Computed properties of Hf2Ir3Pt3B2 (P4mm)

This crystal was derived from Hf2Rh3Pt3B2 (P4mm; itself made from ScRh3B by substitution) by replacing Rh by Ir.

Structure relaxed by PBE in a DFT program. Relaxed separately: the machine-learned potential MACE-MPA-0.

Computing times, on virtual CPUs of a shared Intel Xeon (Granite Rapids) server
Method | k-points | One run
PBE | 8×8×4 | 2.9 min on 1 CPU
r2SCAN | 8×8×4 | 3.3 min on 1 CPU
MACE-MPA-0 | n/a | under 1 s on 1 CPU
One run is the wall time to compute the 10-atom cell from scratch, at fixed geometry with those k-points, plus any analysis of its bands, orbitals and charges, which differs between methods.

A machine-learned potential finds that this structure, once disturbed, distorts and gains at least 109 meV per atom. The density of states is a broadened average over interpolated bands, and can be 20% or more from the value at the Fermi level itself.

The crystal is tetragonal (P4mm). Its primitive cell in extended XYZ format, in Å:
10
Lattice="3.9709 0 0 0 3.9709 0 0 0 9.5378" pbc="T T T"
B 1.985 1.985 1.823
B 1.985 1.985 6.63
Ir 1.985 1.985 4.633
Ir 0 1.985 7.427
Ir 1.985 0 7.427
Hf 0 0 9.525
Hf 0 0 5.044
Pt 1.985 1.985 9.346
Pt 0 1.985 2.686
Pt 1.985 0 2.686

Formation energy (eV/atom): PBE gives −0.610, MACE-MPA-0 gives −0.589
Volume per atom (Å³): PBE gives 15.04, MACE-MPA-0 gives 15.40
Density of states at E_F (states/eV per atom): PBE gives 0.39

It has no band gap in PBE.

At 0 K, MACE-MPA-0 finds it unstable, with imaginary vibration at the zone centre (down to 57i cm⁻¹).